Relaxed structures: Bi

In pure Bi, every Bi atom was replaced by In, Sn or Sb. Each began in the structure of Bi, and the atoms and the lattice relaxed within its symmetry.

In (R-3m), relaxed in r2SCAN (VASP):
{"group": "R-3m", "cell": {"a": 3.607, "c": 7.171}, "sites": [["In", "3b", 0, 0, 0.5]]}

In (R-3m), relaxed in r2SCAN+D3(BJ) (VASP):
{"group": "R-3m", "cell": {"a": 3.566, "c": 7.149}, "sites": [["In", "3b", 0, 0, 0.5]]}

In (R-3m), relaxed in LDA (CP2K):
{"group": "R-3m", "cell": {"a": 3.503, "c": 7.126}, "sites": [["In", "3b", 0, 0, 0.5]]}

Sn (Pm-3m), unstable to distortion according to a learned potential, relaxed in r2SCAN+D3(BJ) (VASP):
{"group": "Pm-3m", "cell": {"a": 3.037}, "sites": [["Sn", "1b", 0.5, 0.5, 0.5]]}
